Relaxed structures: BaWO4

Films of BaWO4 with (001) faces were cut to different thicknesses. Each has the bulk's composition, and bare surfaces. Indices refer to the conventional cell of the ordered crystal (I41/a). The in-plane lattice was held at the bulk's, and all atoms relaxed.

The (001) surface of BaWO4 (I41/a), 6.3 Å film, relaxed in r2SCAN (VASP):
12
Lattice="5.6538 0 0 0 5.6538 0 0 0 18.1367" pbc="T T F"
O 1.997 1.162 6.632
O 3.657 4.492 6.632
Ba 0 2.827 7.478
W 2.827 0 7.681
O 4.128 0.901 8.593
O 1.526 4.753 8.593
O 1.526 1.926 9.544
O 4.128 3.728 9.544
W 2.827 2.827 10.455
Ba 0 0 10.658
O 3.657 1.665 11.505
O 1.997 3.989 11.505

The (001) surface of BaWO4 (I41/a), 6.3 Å film, relaxed in PBEsol (Quantum ESPRESSO):
12
Lattice="5.6079 0 0 0 5.6079 0 0 0 18.1367" pbc="T T F"
O 1.965 1.136 6.661
O 3.643 4.472 6.661
Ba 0 2.804 7.497
W 2.804 0 7.713
O 4.092 0.921 8.61
O 1.516 4.686 8.61
O 1.516 1.882 9.527
O 4.092 3.725 9.527
W 2.804 2.804 10.423
Ba 0 0 10.64
O 3.643 1.668 11.476
O 1.965 3.94 11.476

The (001) surface of BaWO4 (I41/a), 9.4 Å film, relaxed in r2SCAN (VASP):
18
Lattice="5.6538 0 0 0 5.6538 0 0 0 21.2685" pbc="T T F"
O 2.018 1.211 6.567
O 3.636 4.442 6.567
Ba 0 2.827 7.491
W 2.827 0 7.582
O 4.135 0.831 8.527
O 1.519 4.823 8.527
O 1.538 2.077 9.631
O 4.115 3.577 9.631
Ba 0 0 10.634
W 2.827 2.827 10.634
O 3.577 1.538 11.637
O 2.077 4.115 11.637
O 0.831 1.519 12.741
O 4.823 4.135 12.741
W 0 2.827 13.686
Ba 2.827 0 13.777
O 4.442 2.018 14.701
O 1.211 3.636 14.701

The (001) surface of BaWO4 (I41/a), 9.4 Å film, relaxed in PBEsol (Quantum ESPRESSO):
18
Lattice="5.6079 0 0 0 5.6079 0 0 0 21.2685" pbc="T T F"
O 1.993 1.196 6.597
O 3.615 4.412 6.597
Ba 0 2.804 7.522
W 2.804 0 7.611
O 4.103 0.836 8.548
O 1.505 4.772 8.548
O 1.527 2.05 9.636
O 4.081 3.558 9.636
Ba 0 0 10.634
W 2.804 2.804 10.634
O 3.558 1.527 11.632
O 2.05 4.081 11.632
O 0.836 1.505 12.72
O 4.772 4.103 12.72
Ba 2.804 0 13.746
W 0 2.804 13.657
O 4.412 1.993 14.671
O 1.196 3.615 14.671

The (001) surface of BaWO4 (I41/a), 12.5 Å film, relaxed in r2SCAN (VASP):
24
Lattice="5.6538 0 0 0 5.6538 0 0 0 24.3999" pbc="T T F"
O 2.014 1.202 6.562
O 3.64 4.452 6.562
Ba 0 2.827 7.461
W 2.827 0 7.585
O 4.128 0.841 8.531
O 1.525 4.813 8.531
O 1.513 2.069 9.582
O 4.141 3.585 9.582
Ba 0 0 10.641
W 2.827 2.827 10.554
O 3.537 1.544 11.58
O 2.117 4.11 11.58
O 0.71 1.544 12.82
O 4.944 4.11 12.82
Ba 2.827 0 13.759
W 0 2.827 13.846
O 4.34 2.069 14.818
O 1.314 3.585 14.818
O 1.301 0.841 15.869
O 4.352 4.813 15.869
W 0 0 16.815
Ba 2.827 2.827 16.939
O 4.841 1.202 17.838
O 0.813 4.452 17.838

The (001) surface of BaWO4 (I41/a), 12.5 Å film, relaxed in PBEsol (Quantum ESPRESSO):
24
Lattice="5.6079 0 0 0 5.6079 0 0 0 24.3999" pbc="T T F"
O 1.987 1.184 6.609
O 3.621 4.424 6.609
Ba 0 2.804 7.505
W 2.804 0 7.632
O 4.094 0.851 8.57
O 1.514 4.757 8.57
O 1.499 2.039 9.598
O 4.109 3.568 9.598
W 2.804 2.804 10.561
Ba 0 0 10.655
O 3.515 1.533 11.585
O 2.093 4.075 11.585
O 0.711 1.533 12.815
O 4.897 4.075 12.815
Ba 2.804 0 13.745
W 0 2.804 13.839
O 4.303 2.039 14.802
O 1.305 3.568 14.802
O 1.29 0.851 15.83
O 4.318 4.757 15.83
W 0 0 16.768
Ba 2.804 2.804 16.895
O 4.791 1.184 17.791
O 0.817 4.424 17.791
